Relaxed structures: LaBiFe2O6

Biaxial strain was applied to LaBiFe2O6 in the (0001) plane. Positive strain is tensile. The atoms and the rest of the lattice relaxed, so that the only stress is the imposed one.

LaBiFe2O6 (R3), spin-polarized, relaxed in PBE (VASP):
{"group": "R3", "cell": {"a": 5.618, "c": 13.788}, "sites": [["Bi", "3a", 0, 0, 0.996], ["Fe", "3a", 0, 0, 0.2251], ["Fe", "3a", 0, 0, 0.7184], ["La", "3a", 0, 0, 0.4813], ["O", "9b", 0.0965, 0.3412, 0.2912], ["O", "9b", 0.1026, 0.7526, 0.7865]]}

LaBiFe2O6 (R3), -2% biaxial strain in the (0001) plane, spin-polarized, relaxed in PBE (VASP):
{"group": "R3", "cell": {"a": 5.506, "c": 14.041}, "sites": [["Bi", "3a", 0, 0, 0.9961], ["Fe", "3a", 0, 0, 0.2239], ["Fe", "3a", 0, 0, 0.7173], ["La", "3a", 0, 0, 0.4824], ["O", "9b", 0.0986, 0.3422, 0.291], ["O", "9b", 0.1065, 0.7577, 0.787]]}

LaBiFe2O6 (R3), -1% biaxial strain in the (0001) plane, spin-polarized, relaxed in PBE (VASP):
{"group": "R3", "cell": {"a": 5.562, "c": 13.91}, "sites": [["Bi", "3a", 0, 0, 0.004], ["Fe", "3a", 0, 0, 0.2821], ["Fe", "3a", 0, 0, 0.7755], ["La", "3a", 0, 0, 0.5182], ["O", "9b", 0.0085, 0.4309, 0.0422], ["O", "9b", 0.0161, 0.5783, 0.5465]]}

LaBiFe2O6 (R3), +1% biaxial strain in the (0001) plane, spin-polarized, relaxed in PBE (VASP):
{"group": "R3", "cell": {"a": 5.674, "c": 13.677}, "sites": [["Bi", "3a", 0, 0, 0.9961], ["Fe", "3a", 0, 0, 0.2257], ["Fe", "3a", 0, 0, 0.719], ["La", "3a", 0, 0, 0.4809], ["O", "9b", 0.0957, 0.3407, 0.2912], ["O", "9b", 0.1009, 0.7505, 0.7862]]}

LaBiFe2O6 (R3), +2% biaxial strain in the (0001) plane, spin-polarized, relaxed in PBE (VASP):
{"group": "R3", "cell": {"a": 5.73, "c": 13.574}, "sites": [["Bi", "3a", 0, 0, 0.9963], ["Fe", "3a", 0, 0, 0.2263], ["Fe", "3a", 0, 0, 0.7195], ["La", "3a", 0, 0, 0.4807], ["O", "9b", 0.095, 0.34, 0.2912], ["O", "9b", 0.0994, 0.7485, 0.7859]]}

LaBiFe2O6 (R3), +2% biaxial strain in the (0001) plane, other dimensions held, spin-polarized, relaxed in PBE (VASP):
{"group": "R3", "cell": {"a": 5.73, "c": 13.788}, "sites": [["Bi", "3a", 0, 0, 0.9989], ["Fe", "3a", 0, 0, 0.227], ["Fe", "3a", 0, 0, 0.7187], ["La", "3a", 0, 0, 0.4832], ["O", "9b", 0.0965, 0.3407, 0.2903], ["O", "9b", 0.0992, 0.749, 0.7851]]}
